Relaxed structures: In4AlP4As

One point defect at a time was put into In4AlP4As: Al-on-In antisite (site 3 of 4); P-on-In antisite (site 4 of 4); As interstitial. The perfect cell has 30 atoms. Its lattice was held, and the atoms relaxed.

In4AlP4As (Cm), relaxed in PBEsol (VASP):
{"group": "Cm", "cell": {"a": 7.147, "b": 4.127, "c": 17.037, "beta": 98.04}, "sites": [["Al", "2a", 0.101, 0.5, 0.8024], ["As", "2a", 0.3507, 0.5, 0.553], ["In", "2a", 0.2037, 0, 0.6119], ["In", "2a", 0.2993, 0.5, 0.3976], ["In", "2a", 0.3985, 0, 0.1955], ["In", "2a", 0.4979, 0.5, 0.9936], ["P", "2a", 0.048, 0, 0.1441], ["P", "2a", 0.1474, 0.5, 0.9422], ["P", "2a", 0.2547, 0, 0.7634], ["P", "2a", 0.4488, 0, 0.3462]]}

A neutral Al-on-In antisite (site 3 of 4) in In4AlP4As (Cm), 30-atom cell, relaxed in PBEsol (VASP):
30
Lattice="0 -7.1473 0 6.1898 -3.5737 0 2.0633 1.1912 16.8698" pbc="T T T"
P 4.113 -7.155 2.45
P 2.078 -3.581 2.458
P 6.19 -3.557 2.458
In 6.189 -8.317 3.338
In 4.145 -4.777 3.338
In 2.047 -1.201 3.338
P 6.189 -8.223 5.897
P 4.226 -4.823 5.897
P 1.963 -1.249 5.897
In 2.063 -5.956 6.712
Al 6.19 -5.956 6.68
In 4.126 -2.383 6.712
As 6.19 -5.956 9.17
As 2.064 -5.954 9.334
As 4.129 -2.382 9.334
In 4.158 -7.129 10.285
In 2.033 -3.554 10.285
In 6.192 -3.61 10.285
P 4.133 -7.144 12.851
P 2.054 -3.568 12.851
P 6.19 -3.584 12.851
Al 6.189 -8.341 13.523
Al 4.124 -4.764 13.523
Al 2.064 -1.191 13.531
P 6.189 -8.342 15.889
P 4.123 -4.763 15.889
P 2.066 -1.189 15.902
In 2.063 -5.951 16.778
In 6.186 -5.959 16.768
In 4.131 -2.385 16.778

A neutral P-on-In antisite (site 4 of 4) in In4AlP4As (Cm), 30-atom cell, relaxed in PBEsol (VASP):
30
Lattice="0 -7.1473 0 6.1898 -3.5737 0 2.0633 1.1912 16.8698" pbc="T T T"
P 4.124 -7.146 2.43
P 2.063 -3.577 2.43
P 6.183 -3.577 2.43
In 6.188 -8.34 3.28
In 4.123 -4.767 3.292
In 2.062 -1.192 3.28
P 6.191 -8.325 5.832
P 4.121 -4.768 5.84
P 2.075 -1.197 5.832
In 2.05 -5.964 6.679
In 6.194 -5.939 6.687
In 4.143 -2.388 6.687
As 1.932 -6.032 9.326
As 6.189 -5.812 9.332
As 4.251 -2.455 9.332
In 4.123 -7.146 10.344
In 2.063 -3.577 10.344
P 6.189 -3.574 10.292
P 4.125 -7.147 12.892
P 2.062 -3.575 12.892
P 6.188 -3.575 12.948
Al 6.189 -8.364 13.545
Al 4.147 -4.753 13.547
Al 2.041 -1.179 13.545
P 6.193 -8.326 15.9
P 4.122 -4.768 15.904
P 2.075 -1.195 15.9
In 2.059 -5.959 16.754
In 6.194 -5.947 16.755
In 4.137 -2.384 16.755

A neutral As interstitial in In4AlP4As (Cm), 30-atom cell, spin-polarized, relaxed in PBEsol (VASP):
31
Lattice="0 -7.1473 0 6.1898 -3.5737 0 2.0633 1.1912 16.8698" pbc="T T T"
In 4.191 -6.984 0.008
P 6.217 -3.484 2.432
P 4.161 -7.037 2.524
P 2.099 -3.474 2.492
In 6.227 -8.267 3.312
In 4.161 -4.653 3.35
In 2.08 -1.087 3.325
P 6.187 -8.337 5.84
P 4.125 -4.71 5.879
P 2.045 -1.13 5.856
In 6.186 -5.957 6.652
In 2.067 -5.908 6.748
In 4.097 -2.323 6.72
As 6.201 -6.071 9.254
As 4.119 -2.375 9.334
As 2.113 -5.936 9.377
In 6.226 -3.665 10.149
In 4.152 -7.156 10.402
In 2.072 -3.557 10.402
P 6.378 -4.587 12.636
As 5.253 -2.571 12.595
P 4.022 -6.957 12.942
P 2.103 -3.53 12.946
Al 4.072 -4.698 13.593
Al 6.152 -7.78 13.712
Al 2.283 -1.258 13.654
P 4.225 -4.6 15.939
P 6.244 -8.158 16.015
P 2.124 -1.056 15.983
In 2.154 -5.793 16.765
In 4.186 -2.231 16.834
